Relaxed structures: Pt3Zn3Ge2

The amount of Mg in Pt3Zn3Ge2 was varied, by putting it in place of one Zn atom (next to 5 Pt and 1 Zn) in cells of 32 and 16 atoms. In each cell the atoms and the lattice relaxed.

Mg substituting for Zn (next to 5 Pt and 1 Zn) in Pt3Zn3Ge2 (Pm), 8.33% Mg, relaxed in PBEsol:
32
Lattice="0 8.0457 0 5.5165 0 -5.7235 -5.3516 4.0228 -5.7105" pbc="T T T"
Zn 1.243 6.034 -10.166
Zn 1.237 10.057 -10.205
Zn -0.339 4.014 -9.948
Zn -0.339 8.054 -9.948
Ge -2.034 10.057 -8.686
Ge -2.038 6.034 -8.643
Pt 1.646 3.946 -8.323
Pt 1.646 8.123 -8.323
Pt -1.133 4.009 -7.453
Pt -1.133 8.06 -7.453
Mg 0.616 6.034 -7.086
Zn 0.515 10.057 -7.11
Ge -3.048 4.004 -5.792
Ge 2.406 3.987 -5.84
Ge -3.048 8.064 -5.792
Ge 2.406 8.081 -5.84
Pt 4.012 2.011 -5.388
Pt -1.487 6.034 -5.396
Pt 3.962 6.034 -5.422
Pt -1.408 10.057 -5.388
Zn 1.199 2.011 -4.423
Zn 1.188 6.034 -4.36
Zn -0.361 4.041 -4.294
Zn -0.361 8.028 -4.294
Ge -2.087 2.011 -2.982
Ge -2.158 6.034 -2.958
Pt 1.542 4.013 -2.537
Pt 1.542 8.055 -2.537
Pt -1.202 4.024 -1.784
Pt -1.202 8.044 -1.784
Zn 0.433 2.011 -1.385
Zn 0.425 6.034 -1.406

Mg substituting for Zn (next to 5 Pt and 1 Zn) in Pt3Zn3Ge2 (Pm), 16.7% Mg, relaxed in PBEsol:
16
Lattice="-5.3875 4.1634 0.016 5.3875 4.1634 -0.016 0.0924 -4.1634 -5.5425" pbc="T T T"
Pt -1.517 2.082 -5.26
Pt -1.422 -2.082 -5.237
Zn 1.134 -2.082 -4.312
Zn -0.389 0.021 -4.236
Zn 1.121 2.082 -4.189
Zn -0.389 4.142 -4.236
Ge -2.129 2.082 -2.813
Ge 3.351 2.082 -2.806
Pt 1.568 0.049 -2.522
Pt 1.568 4.115 -2.522
Pt -1.165 0.017 -1.703
Pt -1.165 4.146 -1.703
Zn 0.452 2.082 -1.406
Mg 0.545 6.245 -1.348
Ge -3.106 4.145 -0.016
Ge 2.282 4.182 -0.032
